Relaxed structures from a DFT study of Br on Si's site in Si (Fd-3m)

They can include metastable forms and reference structures, such as a clean host or a free molecule. Learned potentials proposed many of the starting structures, and made any amorphous part.

A periodic cell (BrSi127, atomic moments summing to 0.4 μB), relaxed in r2SCAN:
128
Lattice="10.8887 -10.8887 0 10.8887 0 10.8887 0 -10.8887 10.8887" pbc="T T T"
Br 11.303 -10.474 0.948
Si 4.77 -3.416 2.05
Si 7.473 -6.12 2.051
Si 9.992 -8.63 2.256
Si 2.258 -0.896 2.255
Si 6.118 -7.49 3.409
Si 3.398 -4.769 3.409
Si 11.566 -12.979 3.452
Si 8.798 -10.212 3.453
Si 10.211 -11.566 4.767
Si 7.459 -8.845 4.794
Si 12.93 -8.849 4.778
Si 4.76 -6.127 4.773
Si 10.204 -6.118 4.783
Si 2.043 -3.429 4.795
Si 7.486 -3.403 4.77
Si 4.771 -0.684 4.782
Si 11.558 -15.66 6.136
Si 8.846 -12.93 6.123
Si 14.288 -12.933 6.134
Si 6.117 -10.219 6.135
Si 11.568 -10.21 6.133
Si 3.397 -7.49 6.135
Si 8.844 -7.489 6.135
Si 6.124 -4.765 6.131
Si 10.206 -14.287 7.49
Si 7.49 -11.571 7.49
Si 12.928 -11.572 7.493
Si 4.769 -8.855 7.484
Si 10.206 -8.849 7.493
Si 15.646 -8.849 7.493
Si 2.032 -6.119 7.484
Si 7.481 -6.129 7.496
Si 12.928 -6.131 7.492
Si 4.76 -3.407 7.495
Si 10.204 -3.417 7.485
Si 7.473 -0.685 7.487
Si 11.559 -18.357 8.833
Si 8.842 -15.648 8.848
Si 6.128 -12.934 8.847
Si 3.42 -10.217 8.832
Si 14.286 -15.66 8.856
Si 11.566 -12.93 8.854
Si 17.007 -12.933 8.856
Si 8.847 -10.211 8.854
Si 14.286 -10.209 8.853
Si 6.117 -7.491 8.857
Si 11.568 -7.491 8.853
Si 8.844 -4.769 8.856
Si 10.003 -0.887 10.006
Si 2.196 -8.693 10.056
Si 10.21 -17.003 10.206
Si 7.486 -14.291 10.215
Si 12.93 -14.291 10.212
Si 4.772 -11.568 10.206
Si 10.206 -11.571 10.216
Si 15.646 -11.57 10.213
Si 12.926 -8.851 10.216
Si 7.486 -8.848 10.212
Si 18.36 -8.845 10.21
Si 4.768 -6.12 10.221
Si 10.207 -6.13 10.213
Si 15.649 -6.129 10.214
Si 7.458 -3.43 10.211
Si 12.933 -3.419 10.21
Si 8.817 -18.341 11.548
Si 3.436 -12.962 11.549
Si 14.307 -18.358 11.583
Si 6.124 -15.655 11.571
Si 11.569 -15.65 11.573
Si 17.005 -15.66 11.584
Si 19.688 -12.979 11.578
Si 8.846 -12.931 11.577
Si 14.287 -12.931 11.575
Si 6.125 -10.209 11.573
Si 11.566 -10.211 11.577
Si 17.007 -10.211 11.573
Si 8.846 -7.489 11.574
Si 14.288 -7.489 11.574
Si 11.566 -4.77 11.574
Si 12.934 -17.006 12.931
Si 10.208 -14.292 12.935
Si 15.649 -14.289 12.937
Si 7.484 -11.569 12.935
Si 12.928 -11.572 12.937
Si 18.373 -11.568 12.931
Si 4.77 -8.844 12.931
Si 10.205 -8.849 12.936
Si 15.648 -8.849 12.935
Si 7.487 -6.129 12.936
Si 12.928 -6.129 12.935
Si 10.209 -3.406 12.933
Si 14.325 -21.076 14.324
Si 17.015 -18.376 14.298
Si 11.59 -18.341 14.324
Si 8.847 -15.654 14.295
Si 19.734 -15.653 14.294
Si 14.291 -15.65 14.298
Si 6.123 -12.93 14.295
Si 11.566 -12.931 14.296
Si 17.014 -12.93 14.294
Si 8.845 -10.211 14.296
Si 14.288 -10.21 14.295
Si 11.567 -7.489 14.295
Si 15.651 -17.015 15.654
Si 12.928 -14.291 15.656
Si 18.375 -14.291 15.653
Si 10.207 -11.57 15.658
Si 15.65 -11.572 15.653
Si 7.485 -8.851 15.657
Si 12.93 -8.847 15.656
Si 10.205 -6.128 15.654
Si 17.012 -21.094 17.022
Si 14.292 -18.373 17.019
Si 19.731 -18.375 17.014
Si 11.573 -15.653 17.02
Si 17.012 -15.653 17.014
Si 8.848 -12.929 17.022
Si 14.291 -12.934 17.014
Si 11.569 -10.209 17.016
Si 18.373 -17.013 18.377
Si 15.652 -14.292 18.377
Si 12.935 -11.567 18.371
Si 10.211 -8.842 18.37
Si 19.708 -21.073 19.709
Si 17.007 -18.371 19.734
Si 14.294 -15.66 19.734
Si 11.593 -12.96 19.709

A periodic cell (BrSi127, charge +2, atomic moments summing to 0.3 μB), relaxed in r2SCAN:
128
Lattice="10.8887 -10.8887 0 10.8887 0 10.8887 0 -10.8887 10.8887" pbc="T T T"
Si 7.469 -6.108 2.056
Si 4.783 -3.421 2.056
Si 9.976 -8.614 2.266
Si 2.279 -0.916 2.271
Si 11.535 -12.967 3.438
Si 8.811 -10.244 3.437
Si 6.116 -7.488 3.4
Si 3.401 -4.772 3.4
Si 10.212 -11.566 4.788
Si 12.928 -8.851 4.788
Si 7.472 -8.831 4.778
Si 4.765 -6.124 4.765
Si 10.193 -6.11 4.779
Si 2.057 -3.418 4.779
Si 7.484 -3.405 4.766
Si 4.78 -0.696 4.78
Si 11.556 -15.651 6.123
Si 8.842 -12.936 6.128
Si 14.291 -12.929 6.134
Si 6.128 -10.221 6.123
Si 11.57 -10.208 6.142
Si 3.401 -7.487 6.118
Si 8.848 -7.487 6.134
Si 6.124 -4.764 6.125
Si 10.211 -14.286 7.49
Si 7.492 -11.567 7.491
Si 12.932 -11.571 7.493
Si 4.783 -8.834 7.468
Si 10.207 -8.846 7.493
Si 15.647 -8.85 7.49
Si 2.055 -6.107 7.468
Si 7.483 -6.123 7.487
Si 12.928 -6.131 7.49
Si 4.765 -3.405 7.487
Si 10.194 -3.42 7.469
Si 7.469 -0.695 7.469
Si 11.537 -18.335 8.806
Si 8.841 -15.646 8.84
Si 14.29 -15.647 8.849
Si 6.131 -12.936 8.841
Si 17.007 -12.929 8.848
Si 3.442 -10.24 8.806
Si 6.131 -7.488 8.849
Si 8.848 -4.77 8.848
Si 11.569 -12.927 8.851
Si 8.851 -10.208 8.851
Si 14.288 -10.208 8.851
Si 11.569 -7.489 8.851
Si 2.223 -8.665 10.012
Si 10.017 -0.871 10.002
Si 10.211 -16.988 10.209
Si 7.491 -14.286 10.21
Si 12.934 -14.285 10.206
Si 4.788 -11.566 10.209
Si 10.211 -11.567 10.211
Si 15.646 -11.572 10.206
Si 7.493 -8.844 10.207
Si 12.928 -8.849 10.21
Si 18.348 -8.849 10.209
Si 4.777 -6.112 10.196
Si 10.206 -6.131 10.206
Si 15.647 -6.13 10.211
Si 7.475 -3.414 10.194
Si 12.928 -3.428 10.21
Br 11.578 -21.088 11.478
Si 8.806 -18.333 11.532
Si 3.445 -12.972 11.534
Si 14.319 -18.347 11.599
Si 6.126 -15.653 11.556
Si 17.015 -15.651 11.581
Si 11.571 -15.637 11.567
Si 19.708 -12.958 11.602
Si 8.851 -12.926 11.569
Si 14.289 -12.928 11.57
Si 6.14 -10.206 11.568
Si 11.569 -10.208 11.57
Si 16.997 -10.21 11.568
Si 8.85 -7.488 11.57
Si 14.287 -7.49 11.569
Si 11.567 -4.779 11.568
Si 12.93 -16.99 12.927
Si 10.209 -14.285 12.93
Si 15.649 -14.288 12.928
Si 7.493 -11.568 12.93
Si 12.929 -11.568 12.929
Si 18.351 -11.568 12.927
Si 4.787 -8.848 12.927
Si 10.209 -8.848 12.929
Si 15.646 -8.848 12.93
Si 7.49 -6.129 12.928
Si 12.93 -6.131 12.93
Si 10.21 -3.426 12.928
Si 14.33 -21.062 14.328
Si 17.019 -18.368 14.297
Si 11.604 -18.338 14.327
Si 19.729 -15.657 14.297
Si 8.849 -15.643 14.289
Si 14.297 -15.647 14.296
Si 6.134 -12.928 14.288
Si 11.57 -12.927 14.289
Si 17.009 -12.937 14.297
Si 8.851 -10.208 14.289
Si 14.288 -10.209 14.289
Si 11.569 -7.489 14.288
Si 12.929 -14.288 15.648
Si 10.208 -11.57 15.647
Si 15.649 -11.568 15.648
Si 7.49 -8.849 15.647
Si 12.931 -8.846 15.647
Si 10.21 -6.128 15.647
Si 15.653 -17.013 15.652
Si 18.374 -14.292 15.653
Si 17.013 -21.084 17.013
Si 14.297 -18.369 17.018
Si 19.729 -18.368 17.006
Si 11.582 -15.654 17.012
Si 17.013 -15.653 17.013
Si 8.848 -12.929 17.006
Si 14.298 -12.937 17.007
Si 11.57 -10.208 16.999
Si 10.209 -8.847 18.349
Si 18.374 -17.013 18.373
Si 15.653 -14.292 18.374
Si 12.93 -11.568 18.35
Si 19.696 -21.062 19.695
Si 17.007 -18.368 19.728
Si 14.298 -15.659 19.729
Si 11.603 -12.97 19.696

A periodic cell (BrSi53, charge +3), relaxed in HSE06:
54
Lattice="8.1665 -8.1665 0 8.1665 0 8.1665 0 -8.1665 8.1665" pbc="T T T"
Si 4.766 -3.4 2.048
Si 7.296 -5.942 2.241
Si 2.235 -0.872 2.25
Si 8.779 -10.233 3.43
Si 6.098 -7.557 3.43
Si 3.397 -4.769 3.377
Si 4.775 -6.094 4.736
Si 2.074 -3.391 4.734
Si 7.461 -3.407 4.735
Si 4.759 -0.705 4.735
Si 7.484 -8.849 4.805
Si 10.207 -6.123 4.8
Si 8.813 -12.889 6.084
Si 6.118 -10.218 6.148
Si 11.56 -10.192 6.117
Si 3.443 -7.522 6.086
Si 8.847 -7.485 6.142
Si 6.14 -4.773 6.117
Si 2.249 -5.918 7.294
Si 7.272 -0.889 7.293
Si 4.769 -3.397 7.43
Si 7.505 -11.548 7.496
Si 4.789 -8.828 7.495
Si 10.208 -8.845 7.477
Si 7.489 -6.123 7.477
Si 12.906 -6.141 7.496
Si 10.19 -3.422 7.497
Br 8.861 -15.631 8.734
Si 6.099 -12.906 8.802
Si 3.429 -10.231 8.802
Si 8.855 -10.19 8.848
Si 6.145 -7.478 8.848
Si 11.55 -7.493 8.85
Si 11.612 -12.887 8.906
Si 14.252 -10.246 8.916
Si 8.841 -4.781 8.85
Si 10.21 -11.532 10.201
Si 12.886 -8.852 10.206
Si 7.495 -8.839 10.192
Si 4.805 -6.12 10.2
Si 10.204 -6.129 10.194
Si 7.483 -3.443 10.205
Si 6.135 -10.198 11.544
Si 11.597 -15.584 11.595
Si 8.91 -12.905 11.594
Si 14.285 -12.926 11.603
Si 11.57 -10.217 11.604
Si 8.848 -7.485 11.552
Si 10.194 -8.832 12.908
Si 7.502 -6.138 12.908
Si 12.928 -11.571 12.953
Si 14.252 -15.613 14.254
Si 11.571 -12.925 14.315
Si 8.883 -10.245 14.254

A periodic cell (BrSi53, charge +2, net moment 1 μB), relaxed in HSE06:
54
Lattice="8.1665 -8.1665 0 8.1665 0 8.1665 0 -8.1665 8.1665" pbc="T T T"
Si 4.767 -3.4 2.05
Si 7.272 -5.906 2.231
Si 2.263 -0.895 2.233
Si 8.812 -10.234 3.428
Si 6.098 -7.522 3.428
Si 3.399 -4.768 3.389
Si 7.489 -8.844 4.776
Si 4.765 -6.104 4.752
Si 10.205 -6.127 4.775
Si 2.063 -3.401 4.752
Si 7.468 -3.399 4.752
Si 4.767 -0.697 4.752
Si 8.814 -12.901 6.096
Si 6.125 -10.208 6.131
Si 11.563 -10.198 6.124
Si 3.432 -7.519 6.097
Si 8.847 -7.486 6.131
Si 6.134 -4.769 6.125
Si 2.206 -5.961 7.315
Si 7.308 -0.857 7.3
Si 7.495 -11.55 7.489
Si 4.785 -8.838 7.489
Si 10.207 -8.844 7.478
Si 7.49 -6.125 7.478
Si 12.912 -6.131 7.49
Si 4.765 -3.401 7.454
Si 10.202 -3.418 7.489
Br 8.852 -15.644 8.734
Si 6.095 -12.898 8.81
Si 3.436 -10.237 8.81
Si 8.851 -10.194 8.845
Si 6.14 -7.481 8.846
Si 11.556 -7.488 8.847
Si 8.845 -4.775 8.847
Si 11.595 -12.905 8.9
Si 14.265 -10.234 8.903
Si 10.203 -11.542 10.205
Si 7.49 -8.843 10.195
Si 12.903 -8.841 10.207
Si 4.791 -6.13 10.205
Si 10.208 -6.124 10.196
Si 7.492 -3.428 10.207
Si 11.599 -15.616 11.595
Si 8.882 -12.901 11.595
Si 14.287 -12.926 11.588
Si 6.133 -10.199 11.556
Si 11.572 -10.213 11.588
Si 8.848 -7.484 11.551
Si 12.93 -11.569 12.942
Si 10.2 -8.836 12.906
Si 7.497 -6.133 12.906
Si 14.264 -15.617 14.263
Si 11.568 -12.931 14.298
Si 8.882 -10.235 14.262

A periodic cell (BrSi53, charge +1), relaxed in HSE06:
54
Lattice="8.1665 -8.1665 0 8.1665 0 8.1665 0 -8.1665 8.1665" pbc="T T T"
Si 4.76 -3.393 2.054
Si 7.265 -5.889 2.225
Si 2.256 -0.884 2.221
Si 8.825 -10.221 3.431
Si 6.096 -7.493 3.43
Si 3.396 -4.758 3.407
Si 7.483 -8.835 4.768
Si 4.755 -6.109 4.768
Si 10.198 -6.118 4.766
Si 2.044 -3.397 4.766
Si 7.468 -3.389 4.768
Si 4.762 -0.682 4.766
Si 8.809 -12.904 6.112
Si 6.12 -10.197 6.131
Si 11.56 -10.198 6.134
Si 3.414 -7.509 6.115
Si 8.841 -7.478 6.133
Si 6.119 -4.757 6.136
Si 2.174 -5.975 7.332
Si 7.316 -0.837 7.3
Si 7.479 -11.547 7.492
Si 4.771 -8.839 7.494
Si 10.202 -8.838 7.485
Si 7.481 -6.116 7.484
Si 12.915 -6.116 7.494
Si 4.754 -3.395 7.484
Si 10.203 -3.404 7.493
Br 8.84 -15.639 8.781
Si 6.091 -12.892 8.829
Si 3.426 -10.227 8.831
Si 11.576 -12.909 8.9
Si 8.841 -10.192 8.851
Si 14.267 -10.218 8.897
Si 6.127 -7.475 8.851
Si 11.555 -7.477 8.852
Si 8.84 -4.763 8.851
Si 10.192 -11.544 10.216
Si 7.478 -8.84 10.203
Si 12.908 -8.829 10.214
Si 4.773 -6.126 10.216
Si 10.206 -6.111 10.205
Si 7.49 -3.409 10.215
Si 11.587 -15.63 11.599
Si 8.854 -12.895 11.6
Si 14.284 -12.921 11.585
Si 6.123 -10.195 11.571
Si 11.564 -10.201 11.586
Si 8.842 -7.477 11.554
Si 12.923 -11.562 12.941
Si 10.194 -8.83 12.914
Si 7.488 -6.125 12.913
Si 14.265 -15.615 14.275
Si 11.56 -12.926 14.3
Si 8.871 -10.22 14.276

A periodic cell (BrSi53, net moment 1 μB), relaxed in HSE06:
54
Lattice="8.1665 -8.1665 0 8.1665 0 8.1665 0 -8.1665 8.1665" pbc="T T T"
Br 8.573 -7.768 1.001
Si 4.76 -3.405 2.051
Si 7.275 -5.907 2.209
Si 2.253 -0.895 2.208
Si 8.844 -10.247 3.436
Si 6.088 -7.486 3.432
Si 3.399 -4.768 3.423
Si 7.494 -8.838 4.744
Si 4.746 -6.137 4.781
Si 10.204 -6.127 4.754
Si 2.03 -3.423 4.782
Si 7.475 -3.399 4.777
Si 4.765 -0.69 4.778
Si 8.831 -12.934 6.128
Si 6.13 -10.202 6.116
Si 11.562 -10.221 6.137
Si 3.397 -7.498 6.128
Si 8.847 -7.486 6.125
Si 6.111 -4.769 6.136
Si 7.316 -0.856 7.312
Si 2.143 -6.018 7.358
Si 7.49 -11.556 7.477
Si 4.775 -8.841 7.476
Si 10.206 -8.849 7.478
Si 7.483 -6.126 7.477
Si 12.924 -6.121 7.488
Si 4.743 -3.423 7.497
Si 10.211 -3.412 7.487
Si 6.1 -12.891 8.826
Si 3.439 -10.233 8.824
Si 6.128 -7.486 8.85
Si 11.559 -7.484 8.848
Si 8.848 -4.774 8.847
Si 11.558 -12.942 8.866
Si 8.845 -10.203 8.851
Si 14.251 -10.249 8.861
Si 10.204 -11.565 10.203
Si 7.48 -8.852 10.205
Si 12.925 -8.838 10.199
Si 4.767 -6.129 10.203
Si 10.213 -6.12 10.21
Si 7.494 -3.409 10.2
Si 11.595 -15.648 11.59
Si 8.851 -12.901 11.59
Si 14.291 -12.931 11.571
Si 6.122 -10.208 11.579
Si 11.568 -10.207 11.57
Si 8.845 -7.488 11.56
Si 12.93 -11.568 12.925
Si 10.208 -8.84 12.915
Si 7.492 -6.126 12.914
Si 14.283 -15.631 14.281
Si 11.568 -12.933 14.291
Si 8.871 -10.217 14.279

A periodic cell (BrSi53, charge -1), relaxed in HSE06:
54
Lattice="8.1665 -8.1665 0 8.1665 0 8.1665 0 -8.1665 8.1665" pbc="T T T"
Br 8.793 -7.539 1.306
Si 4.768 -3.398 2.028
Si 7.234 -5.872 2.174
Si 2.291 -0.934 2.173
Si 8.875 -10.252 3.425
Si 6.079 -7.455 3.423
Si 3.412 -4.757 3.413
Si 7.511 -8.82 4.699
Si 10.187 -6.147 4.691
Si 4.748 -6.123 4.785
Si 2.043 -3.42 4.782
Si 7.488 -3.386 4.773
Si 4.781 -0.678 4.776
Si 8.839 -12.938 6.12
Si 6.145 -10.186 6.078
Si 11.58 -10.215 6.134
Si 3.393 -7.492 6.122
Si 8.851 -7.483 6.106
Si 6.118 -4.751 6.135
Si 7.4 -0.772 7.34
Si 12.918 -6.12 7.449
Si 2.113 -6.048 7.366
Si 10.213 -3.417 7.448
Si 7.488 -11.547 7.45
Si 4.783 -8.844 7.451
Si 10.211 -8.843 7.462
Si 7.489 -6.123 7.461
Si 4.766 -3.398 7.508
Si 6.077 -12.875 8.789
Si 11.558 -12.941 8.832
Si 3.457 -10.257 8.788
Si 8.844 -10.199 8.834
Si 14.305 -10.196 8.837
Si 6.133 -7.489 8.834
Si 11.566 -7.474 8.833
Si 8.856 -4.767 8.831
Si 10.197 -11.572 10.182
Si 7.482 -8.851 10.198
Si 12.94 -8.826 10.182
Si 4.76 -6.137 10.182
Si 10.22 -6.111 10.198
Si 7.507 -3.394 10.184
Si 14.294 -12.929 11.541
Si 11.571 -10.204 11.54
Si 11.609 -15.679 11.576
Si 8.822 -12.891 11.577
Si 6.124 -10.208 11.577
Si 8.851 -7.482 11.552
Si 12.933 -11.566 12.9
Si 10.213 -8.845 12.903
Si 7.488 -6.12 12.903
Si 11.553 -12.949 14.24
Si 14.3 -15.641 14.278
Si 8.86 -10.202 14.276

A periodic cell (BrSi53, charge +3), relaxed in DD-RSH-CAM:
54
Lattice="8.1665 -8.1665 0 8.1665 0 8.1665 0 -8.1665 8.1665" pbc="T T T"
Si 4.766 -3.4 2.048
Si 7.299 -5.945 2.239
Si 2.232 -0.868 2.248
Si 8.777 -10.232 3.429
Si 6.099 -7.558 3.429
Si 3.397 -4.77 3.377
Si 4.776 -6.094 4.735
Si 2.074 -3.39 4.733
Si 7.461 -3.408 4.734
Si 4.758 -0.705 4.734
Si 7.484 -8.85 4.806
Si 10.208 -6.123 4.801
Si 8.813 -12.889 6.084
Si 6.117 -10.218 6.15
Si 11.56 -10.192 6.117
Si 3.443 -7.523 6.087
Si 8.847 -7.485 6.141
Si 6.141 -4.773 6.117
Si 2.25 -5.917 7.294
Si 7.272 -0.89 7.294
Si 4.769 -3.397 7.43
Si 7.506 -11.549 7.496
Si 4.789 -8.828 7.496
Si 10.208 -8.845 7.476
Si 7.489 -6.123 7.476
Si 12.906 -6.142 7.497
Si 10.19 -3.422 7.497
Br 8.861 -15.63 8.726
Si 6.101 -12.907 8.804
Si 3.427 -10.229 8.804
Si 8.855 -10.19 8.848
Si 6.146 -7.477 8.848
Si 11.55 -7.493 8.85
Si 8.841 -4.781 8.85
Si 11.613 -12.887 8.909
Si 14.252 -10.246 8.919
Si 10.21 -11.53 10.201
Si 12.884 -8.852 10.207
Si 7.495 -8.839 10.191
Si 4.807 -6.12 10.201
Si 10.204 -6.129 10.194
Si 7.483 -3.445 10.206
Si 6.135 -10.197 11.544
Si 11.596 -15.582 11.594
Si 8.911 -12.906 11.593
Si 14.285 -12.926 11.606
Si 11.57 -10.218 11.606
Si 8.848 -7.485 11.551
Si 10.194 -8.831 12.908
Si 7.503 -6.138 12.908
Si 12.928 -11.571 12.955
Si 14.253 -15.613 14.254
Si 11.571 -12.925 14.316
Si 8.883 -10.244 14.255

A periodic cell (BrSi53, charge +2, net moment 1 μB), relaxed in DD-RSH-CAM:
54
Lattice="8.1665 -8.1665 0 8.1665 0 8.1665 0 -8.1665 8.1665" pbc="T T T"
Si 4.767 -3.4 2.049
Si 7.281 -5.918 2.231
Si 2.252 -0.886 2.234
Si 8.803 -10.233 3.427
Si 6.099 -7.531 3.427
Si 3.399 -4.768 3.389
Si 4.768 -6.104 4.749
Si 2.063 -3.398 4.748
Si 7.468 -3.402 4.748
Si 4.764 -0.697 4.749
Si 7.488 -8.845 4.783
Si 10.206 -6.126 4.78
Si 8.813 -12.9 6.093
Si 6.123 -10.21 6.132
Si 11.564 -10.199 6.124
Si 3.433 -7.521 6.095
Si 8.848 -7.485 6.132
Si 6.134 -4.768 6.123
Si 2.22 -5.946 7.309
Si 7.297 -0.868 7.296
Si 7.496 -11.548 7.488
Si 4.786 -8.836 7.489
Si 10.208 -8.844 7.476
Si 7.49 -6.123 7.476
Si 12.912 -6.133 7.491
Si 4.765 -3.401 7.456
Si 10.2 -3.419 7.491
Br 8.855 -15.641 8.725
Si 6.099 -12.901 8.81
Si 3.433 -10.233 8.81
Si 8.853 -10.194 8.845
Si 6.142 -7.479 8.845
Si 11.555 -7.49 8.847
Si 8.843 -4.776 8.847
Si 11.6 -12.9 8.91
Si 14.262 -10.236 8.911
Si 10.204 -11.537 10.208
Si 7.49 -8.844 10.193
Si 12.895 -8.845 10.21
Si 4.799 -6.128 10.209
Si 10.209 -6.123 10.195
Si 7.489 -3.435 10.209
Si 8.848 -7.484 11.546
Si 11.597 -15.609 11.593
Si 8.887 -12.903 11.592
Si 14.287 -12.926 11.596
Si 6.134 -10.198 11.554
Si 11.571 -10.214 11.596
Si 12.928 -11.571 12.946
Si 10.196 -8.834 12.905
Si 7.499 -6.137 12.905
Si 14.263 -15.617 14.26
Si 11.569 -12.93 14.301
Si 8.881 -10.236 14.26

A periodic cell (BrSi53, charge +1), relaxed in DD-RSH-CAM:
54
Lattice="8.1665 -8.1665 0 8.1665 0 8.1665 0 -8.1665 8.1665" pbc="T T T"
Si 4.762 -3.394 2.051
Si 7.269 -5.896 2.232
Si 2.246 -0.876 2.223
Si 8.821 -10.224 3.433
Si 6.093 -7.499 3.435
Si 3.396 -4.759 3.403
Si 7.482 -8.838 4.77
Si 4.753 -6.107 4.77
Si 10.2 -6.118 4.771
Si 2.049 -3.398 4.766
Si 7.469 -3.388 4.767
Si 4.761 -0.684 4.762
Si 8.809 -12.904 6.107
Si 6.12 -10.198 6.132
Si 11.56 -10.195 6.134
Si 3.413 -7.512 6.112
Si 8.84 -7.477 6.132
Si 6.124 -4.759 6.135
Si 2.188 -5.963 7.326
Si 7.307 -0.847 7.297
Si 7.481 -11.549 7.488
Si 4.769 -8.841 7.492
Si 10.201 -8.835 7.484
Si 7.483 -6.117 7.487
Si 12.917 -6.119 7.489
Si 4.754 -3.398 7.479
Si 10.204 -3.402 7.494
Br 8.838 -15.632 8.78
Si 6.094 -12.895 8.825
Si 3.424 -10.224 8.833
Si 8.843 -10.192 8.848
Si 11.58 -12.903 8.908
Si 14.26 -10.222 8.901
Si 6.126 -7.477 8.851
Si 11.558 -7.478 8.85
Si 8.841 -4.759 8.853
Si 10.191 -11.54 10.22
Si 7.479 -8.841 10.2
Si 12.904 -8.832 10.218
Si 4.778 -6.125 10.219
Si 10.207 -6.113 10.202
Si 7.485 -3.411 10.218
Si 11.587 -15.625 11.6
Si 8.86 -12.894 11.603
Si 14.279 -12.916 11.59
Si 6.125 -10.195 11.568
Si 11.565 -10.203 11.591
Si 8.841 -7.476 11.553
Si 12.921 -11.561 12.948
Si 10.193 -8.832 12.911
Si 7.484 -6.123 12.908
Si 14.265 -15.617 14.27
Si 11.56 -12.925 14.303
Si 8.872 -10.218 14.276

A periodic cell (BrSi53, net moment 1 μB), relaxed in DD-RSH-CAM:
54
Lattice="8.1665 -8.1665 0 8.1665 0 8.1665 0 -8.1665 8.1665" pbc="T T T"
Br 8.576 -7.764 0.995
Si 4.76 -3.405 2.051
Si 7.276 -5.908 2.21
Si 2.251 -0.894 2.209
Si 8.842 -10.247 3.436
Si 6.088 -7.488 3.432
Si 3.399 -4.768 3.424
Si 7.494 -8.838 4.743
Si 4.746 -6.137 4.781
Si 10.204 -6.126 4.755
Si 2.03 -3.423 4.782
Si 7.475 -3.399 4.777
Si 4.765 -0.69 4.778
Si 8.829 -12.935 6.128
Si 6.13 -10.201 6.117
Si 11.561 -10.221 6.138
Si 3.396 -7.499 6.129
Si 8.846 -7.486 6.125
Si 6.112 -4.77 6.136
Si 7.315 -0.857 7.311
Si 2.143 -6.018 7.358
Si 7.49 -11.555 7.476
Si 4.775 -8.841 7.476
Si 10.206 -8.848 7.478
Si 7.484 -6.126 7.477
Si 12.924 -6.122 7.488
Si 4.742 -3.424 7.496
Si 10.211 -3.412 7.487
Si 6.101 -12.892 8.826
Si 3.439 -10.232 8.824
Si 6.129 -7.487 8.85
Si 11.559 -7.484 8.848
Si 8.848 -4.774 8.848
Si 11.557 -12.942 8.868
Si 8.845 -10.203 8.851
Si 14.25 -10.249 8.863
Si 10.204 -11.564 10.203
Si 7.479 -8.852 10.204
Si 12.924 -8.838 10.198
Si 4.768 -6.129 10.203
Si 10.213 -6.119 10.21
Si 7.493 -3.41 10.199
Si 11.595 -15.646 11.59
Si 8.853 -12.9 11.591
Si 14.291 -12.931 11.572
Si 6.122 -10.208 11.579
Si 11.568 -10.207 11.571
Si 8.845 -7.488 11.559
Si 12.93 -11.568 12.926
Si 10.208 -8.84 12.913
Si 7.492 -6.126 12.912
Si 14.284 -15.63 14.281
Si 11.569 -12.932 14.292
Si 8.872 -10.217 14.279

A periodic cell (BrSi53, charge -1), relaxed in DD-RSH-CAM:
54
Lattice="8.1665 -8.1665 0 8.1665 0 8.1665 0 -8.1665 8.1665" pbc="T T T"
Br 8.79 -7.542 1.286
Si 4.768 -3.398 2.029
Si 7.239 -5.876 2.177
Si 2.287 -0.929 2.176
Si 8.872 -10.252 3.426
Si 6.079 -7.458 3.424
Si 3.411 -4.757 3.414
Si 7.511 -8.819 4.7
Si 10.187 -6.147 4.693
Si 4.748 -6.122 4.785
Si 2.044 -3.42 4.783
Si 7.487 -3.386 4.774
Si 4.78 -0.679 4.776
Si 8.838 -12.938 6.12
Si 6.145 -10.186 6.078
Si 11.58 -10.215 6.136
Si 3.393 -7.493 6.122
Si 8.851 -7.483 6.109
Si 6.118 -4.751 6.137
Si 7.396 -0.776 7.338
Si 7.49 -11.545 7.45
Si 12.917 -6.121 7.45
Si 2.115 -6.047 7.365
Si 10.213 -3.419 7.448
Si 4.785 -8.843 7.45
Si 10.21 -8.843 7.461
Si 7.489 -6.124 7.46
Si 4.766 -3.398 7.507
Si 6.079 -12.876 8.788
Si 11.559 -12.94 8.835
Si 3.455 -10.255 8.787
Si 8.845 -10.198 8.835
Si 14.303 -10.198 8.84
Si 6.134 -7.488 8.834
Si 11.565 -7.475 8.833
Si 8.856 -4.768 8.831
Si 10.197 -11.57 10.181
Si 7.482 -8.851 10.197
Si 12.938 -8.826 10.182
Si 4.761 -6.137 10.181
Si 10.219 -6.111 10.198
Si 7.507 -3.396 10.184
Si 14.294 -12.929 11.542
Si 11.571 -10.204 11.542
Si 11.61 -15.676 11.578
Si 8.826 -12.89 11.578
Si 6.125 -10.207 11.578
Si 8.851 -7.482 11.552
Si 12.933 -11.566 12.9
Si 10.213 -8.844 12.903
Si 7.488 -6.12 12.902
Si 11.553 -12.949 14.24
Si 14.3 -15.639 14.279
Si 8.862 -10.203 14.276

A periodic cell (BrSi53, charge -1), relaxed in DD-RSH-CAM:
54
Lattice="8.1665 -8.1665 0 8.1665 0 8.1665 0 -8.1665 8.1665" pbc="T T T"
Br 8.422 -7.922 1.215
Si 4.779 -3.388 2.035
Si 7.259 -5.896 2.23
Si 2.268 -0.914 2.233
Si 8.844 -10.262 3.442
Si 6.071 -7.484 3.44
Si 3.417 -4.75 3.417
Si 7.495 -8.836 4.725
Si 10.211 -6.119 4.742
Si 4.737 -6.139 4.785
Si 2.028 -3.428 4.784
Si 7.492 -3.379 4.78
Si 4.787 -0.672 4.784
Si 6.141 -10.19 6.116
Si 11.575 -10.221 6.125
Si 8.849 -7.483 6.114
Si 6.111 -4.757 6.123
Si 8.917 -12.966 6.154
Si 3.36 -7.412 6.158
Si 7.326 -0.846 7.331
Si 7.525 -11.563 7.439
Si 4.765 -8.806 7.439
Si 10.216 -8.847 7.466
Si 1.923 -6.231 7.516
Si 7.485 -6.116 7.465
Si 12.937 -6.109 7.482
Si 4.72 -3.447 7.501
Si 10.222 -3.4 7.481
Si 11.49 -13.008 8.775
Si 6.13 -12.88 8.808
Si 14.231 -10.268 8.837
Si 3.45 -10.205 8.806
Si 8.851 -10.205 8.84
Si 6.127 -7.48 8.839
Si 11.566 -7.477 8.841
Si 8.854 -4.768 8.842
Si 10.229 -11.582 10.166
Si 7.496 -8.835 10.193
Si 12.927 -8.843 10.19
Si 4.75 -6.104 10.166
Si 10.222 -6.111 10.21
Si 7.487 -3.408 10.192
Si 11.612 -15.636 11.578
Si 8.863 -12.885 11.578
Si 14.292 -12.939 11.558
Si 6.139 -10.191 11.574
Si 11.561 -10.206 11.556
Si 8.854 -7.479 11.571
Si 12.942 -11.556 12.912
Si 10.245 -8.816 12.923
Si 7.517 -6.088 12.922
Si 14.319 -15.609 14.285
Si 11.579 -12.922 14.283
Si 8.891 -10.184 14.283
